LiMnNbO4 (P4322)

The starting structure is Materials Project mp-771705.

VASP relaxed the atoms and the lattice in PBE+U, with PBE PAW potentials (Li_sv, O, Mn_pv, Nb_pv), a 520 eV cutoff, Gaussian smearing of 0.05 eV, U = 3.9 eV on Mn d and 4×4×3 k-points along the computed cell's own vectors. r2SCAN was run once at that geometry, with no U, from the same starting spins. The spins are collinear and spin–orbit coupling is left out, so no moment has an orbital part. An atom's moment is the part within a sphere round it, so the atoms' moments needn't add up to the cell's. In a test, such moments on V to Ni lay typically 0.2 to 0.4 μB from measured ordered moments. In a test, a search of spin orders like the one below ended with antiparallel spins for three in four known antiferromagnets, and with parallel ones for seven in eight ferromagnets.

Computing times, on virtual CPUs of a shared Intel Xeon server
Method | k-points | Work | Runs | Total CPU time
PBE+U (VASP) | 4×4×3 | 1 cell of 28 atoms, relaxed | 6 | 2.9 h
r2SCAN (VASP) | 4×4×3 | 1 cell of 28 atoms, fixed geometry | 1 | 60 min
A total includes any relaxation, mostly from another method's geometry, and further runs for band edges, spin states, other properties or references, whose cells and meshes can differ.

The PBE+U formation energy is against the pure elements, each relaxed by the same method but with no U on Mn. It includes the fitted corrections of Wang et al. (2021) that the Materials Project uses: −0.687 eV for each O and −1.668 eV for each Mn. In a test on known compounds, such values lay typically 0.05 eV per atom from measured enthalpies, and over 0.18 in one case of ten. It doesn't show whether the crystal is stable against other compounds.

The crystal is tetragonal (P4322). Its 28-atom cell in POSCAR format:
LiMnNbO4
1.0
6.2732 0 0
0 6.2732 0
0 0 8.6377
Li O Mn Nb
4 16 4 4
Direct
0.7217 0.5 0.75
0.2783 0.5 0.25
0.5 0.7217 0.5
0.5 0.2783 0
0.7644 0.5288 0.497
0.2356 0.5288 0.503
0.5288 0.7644 0.753
0.4712 0.7644 0.247
0.5288 0.2356 0.747
0.4712 0.2356 0.253
0.7644 0.4712 0.003
0.2356 0.4712 0.997
0.9836 0.7692 0.7304
0.0164 0.7692 0.2696
0.7692 0.9836 0.5196
0.2308 0.9836 0.4804
0.7692 0.0164 0.9804
0.2308 0.0164 0.0196
0.0164 0.2308 0.2304
0.9836 0.2308 0.7696
0.7542 0.2458 0.375
0.2458 0.2458 0.625
0.7542 0.7542 0.125
0.2458 0.7542 0.875
0 0.7205 0.5
0.7205 0 0.75
0.2795 0 0.25
0 0.2795 0

Spin moments in μB, in the same order of atoms:
PBE+U: 0.00 0.00 0.00 0.00 0.00 0.00 0.00 0.00 0.00 0.00 0.00 0.00 0.01 −0.01 0.01 −0.01 −0.01 0.01 0.01 −0.01 4.56 −4.56 −4.56 4.56 0.00 0.00 0.00 0.00
r2SCAN: 0.00 0.00 0.00 0.00 0.01 −0.01 0.01 −0.01 −0.01 0.01 −0.01 0.01 0.03 −0.03 0.03 −0.03 −0.03 0.03 0.03 −0.03 4.45 −4.45 −4.45 4.45 0.00 0.00 0.00 0.00

Net spin moment of the 28-atom cell: PBE+U gives 0.00 μB, r2SCAN gives 0.00 μB
Formation energy: PBE+U gives −2.666 eV/atom
Volume: PBE+U gives 12.14 Å³ per atom

In PBE+U the state given has antiparallel spins that cancel, and a gap at the computed k-points. Its spins started with sizes of 5 μB on Mn. The crystal was first relaxed from a start with parallel spins, and two other patterns of signs were then tried at that geometry. The lower lay 10 meV per atom of Mn below the first state, so it was relaxed in its turn and is the one given. The first had parallel spins, with a net moment of 20.00 μB for this cell. An order that wasn't tried may lie lower. The relaxation kept the symmetry of the atoms and their starting spins. Any distortions of under 0.02 Å were then averaged out.

The measured lattice constant a is 6.1858 Å (Shukaev et al., 2007), while PBE+U gives 6.273 Å. The measured lattice constant c is 8.5312 Å (Shukaev et al., 2007), while PBE+U gives 8.638 Å.